Relaxed structures: PtCu

In PtCu, every Pt atom was replaced by Rh or Ir. Each began in the structure of PtCu, and the atoms and the lattice relaxed within its symmetry.

PtCu (R-3m), relaxed in optB88-vdW (VASP):
{"group": "R-3m", "cell": {"a": 2.752, "c": 12.87}, "sites": [["Cu", "3b", 0, 0, 0.5], ["Pt", "3a", 0, 0, 0]]}

PtCu (R-3m), relaxed in BEEF-vdW (VASP):
{"group": "R-3m", "cell": {"a": 2.762, "c": 12.994}, "sites": [["Cu", "3b", 0, 0, 0.5], ["Pt", "3a", 0, 0, 0]]}

PtCu (R-3m), relaxed in MS2 (VASP):
{"group": "R-3m", "cell": {"a": 2.693, "c": 12.668}, "sites": [["Cu", "3b", 0, 0, 0.5], ["Pt", "3a", 0, 0, 0]]}

RhCu (R-3m), relaxed in r2SCAN (our DFT code):
{"group": "R-3m", "cell": {"a": 2.65, "c": 12.628}, "sites": [["Cu", "3b", 0, 0, 0.5], ["Rh", "3a", 0, 0, 0]]}

RhCu (R-3m), relaxed in PBEsol (our DFT code):
{"group": "R-3m", "cell": {"a": 2.637, "c": 12.575}, "sites": [["Cu", "3b", 0, 0, 0.5], ["Rh", "3a", 0, 0, 0]]}

RhCu (R-3m), relaxed in BEEF-vdW (VASP):
{"group": "R-3m", "cell": {"a": 2.692, "c": 12.907}, "sites": [["Cu", "3b", 0, 0, 0.5], ["Rh", "3a", 0, 0, 0]]}

RhCu (R-3m), relaxed in MS2 (VASP):
{"group": "R-3m", "cell": {"a": 2.645, "c": 12.515}, "sites": [["Cu", "3b", 0, 0, 0.5], ["Rh", "3a", 0, 0, 0]]}

RhCu (R-3m), relaxed in HSE06 (our DFT code):
{"group": "R-3m", "cell": {"a": 2.641, "c": 12.822}, "sites": [["Cu", "3b", 0, 0, 0.5], ["Rh", "3a", 0, 0, 0]]}

IrCu (R-3m), relaxed in optB88-vdW (VASP):
{"group": "R-3m", "cell": {"a": 2.704, "c": 12.825}, "sites": [["Cu", "3b", 0, 0, 0.5], ["Ir", "3a", 0, 0, 0]]}

IrCu (R-3m), relaxed in BEEF-vdW (VASP):
{"group": "R-3m", "cell": {"a": 2.704, "c": 12.942}, "sites": [["Cu", "3b", 0, 0, 0.5], ["Ir", "3a", 0, 0, 0]]}

IrCu (R-3m), relaxed in MS2 (VASP):
{"group": "R-3m", "cell": {"a": 2.66, "c": 12.552}, "sites": [["Cu", "3b", 0, 0, 0.5], ["Ir", "3a", 0, 0, 0]]}

IrCu (R-3m), relaxed in HSE06 (our DFT code):
{"group": "R-3m", "cell": {"a": 2.656, "c": 12.919}, "sites": [["Cu", "3b", 0, 0, 0.5], ["Ir", "3a", 0, 0, 0]]}

RhCu (R-3m), held on the lattice of PtCu, spin-polarized, relaxed in r2SCAN (our DFT code):
{"group": "R-3m", "cell": {"a": 2.723, "c": 12.728}, "sites": [["Cu", "3b", 0, 0, 0.5], ["Rh", "3a", 0, 0, 0]]}

RhCu (R-3m), held on the lattice of PtCu, spin-polarized, relaxed in PBEsol (our DFT code):
{"group": "R-3m", "cell": {"a": 2.705, "c": 12.695}, "sites": [["Cu", "3b", 0, 0, 0.5], ["Rh", "3a", 0, 0, 0]]}

RhCu (R-3m), held on the lattice of PtCu, spin-polarized, relaxed in BEEF-vdW (VASP):
{"group": "R-3m", "cell": {"a": 2.762, "c": 12.994}, "sites": [["Cu", "3b", 0, 0, 0.5], ["Rh", "3a", 0, 0, 0]]}

RhCu (R-3m), held on the lattice of PtCu, spin-polarized, relaxed in MS2 (VASP):
{"group": "R-3m", "cell": {"a": 2.693, "c": 12.668}, "sites": [["Cu", "3b", 0, 0, 0.5], ["Rh", "3a", 0, 0, 0]]}

RhCu (R-3m), held on the lattice of PtCu, spin-polarized, relaxed in HSE06 (our DFT code):
{"group": "R-3m", "cell": {"a": 2.71, "c": 12.962}, "sites": [["Cu", "3b", 0, 0, 0.5], ["Rh", "3a", 0, 0, 0]]}
